FeNiSi2O6 (C2/c)

The starting structure is that of FeGeO3 (C2/c), with the Fe on one of its sites replaced by Ni, and Ge replaced by Si.

VASP relaxed the atoms and the lattice in PBE+U, with PBE PAW potentials (O, Si, Fe_pv, Ni_pv), a 520 eV cutoff, Gaussian smearing of 0.05 eV, U = 5.3 eV on Fe d, U = 6.2 eV on Ni d and 4×4×5 k-points along the computed cell's own vectors. r2SCAN was run once at that geometry, with no U, from the same starting spins. The spins are collinear and spin–orbit coupling is left out, so no moment has an orbital part. An atom's moment is the part within a sphere round it, so the atoms' moments needn't add up to the cell's. In a test, such moments on V to Ni lay typically 0.2 to 0.4 μB from measured ordered moments. In a test, a search of spin orders like the one below ended with antiparallel spins for three in four known antiferromagnets, and with parallel ones for seven in eight ferromagnets.

Computing times, on virtual CPUs of a shared server
Method | k-points | Work | Runs | Total CPU time
PBE+U (VASP) | 4×4×5 | 1 cell of 20 atoms, relaxed | 4 | 4.5 h
r2SCAN (VASP) | 4×4×5 | 1 cell of 20 atoms, fixed geometry | 1 | 65 min
A total includes any relaxation, mostly from another method's geometry, and further runs for band edges, spin states, other properties or references, whose cells and meshes can differ.

The PBE+U formation energy is against the pure elements, each relaxed by the same method but with no U on Fe or Ni. It includes the fitted corrections of Wang et al. (2021) that the Materials Project uses: −0.687 eV for each O, −2.256 eV for each Fe and −2.541 eV for each Ni. In a test on known compounds, such values lay typically 0.05 eV per atom from measured enthalpies, and over 0.18 in one case of ten. It doesn't show whether the crystal is stable against other compounds.

The crystal is monoclinic (C2/c). Its 20-atom cell in extended XYZ format, in Å:
20
Lattice="4.821 -4.5029 -0.1439 4.821 4.5029 -0.1439 -1.1615 0 4.9872" pbc="T T T"
O 7.476 0.79 4.028
O 0.424 0.79 3.165
O 1.005 -0.79 0.672
O 8.056 -0.79 1.534
O 5.265 2.132 2.993
O 2.635 2.132 4.2
O 3.216 -2.132 1.706
O 5.846 -2.132 0.5
O 6.191 0.449 0.083
O 2.871 0.449 2.123
O 2.29 -0.449 4.616
O 5.61 -0.449 2.577
Si 5.875 0.798 3.671
Si 2.024 0.798 3.523
Si 2.605 -0.798 1.029
Si 6.456 -0.798 1.177
Fe 3.95 -2.078 3.597
Fe 4.531 2.078 1.103
Ni 3.95 3.653 3.597
Ni 4.531 -3.653 1.103

Spin moments in μB, in the same order of atoms:
PBE+U: 0.07 0.07 0.07 0.07 0.05 0.05 0.05 0.05 0.02 0.02 0.02 0.02 0.01 0.01 0.01 0.01 3.75 3.75 1.81 1.81
r2SCAN: 0.11 0.11 0.11 0.11 0.08 0.08 0.08 0.08 0.02 0.02 0.02 0.02 0.01 0.01 0.01 0.01 3.64 3.64 1.72 1.72

Property | Method and value
Net spin moment of the 20-atom cell | PBE+U gives 12.00 μB, r2SCAN gives 12.00 μB
Formation energy | PBE+U gives −2.517 eV/atom
Volume | PBE+U gives 10.75 Å³ per atom

In PBE+U the state given has parallel spins, and a gap at the computed k-points. Its spins started with sizes of 5 μB on Fe and 3 μB on Ni. The crystal was first relaxed from a start with parallel spins, and two other patterns of signs were then tried at that geometry. The first state is the one given. The nearest other had antiparallel spins that cancel, and lay 1 meV per atom of Fe or Ni above it. So small a difference leaves the true order open. The relaxation kept the symmetry of the atoms and their starting spins. Any distortions of under 0.02 Å were then averaged out.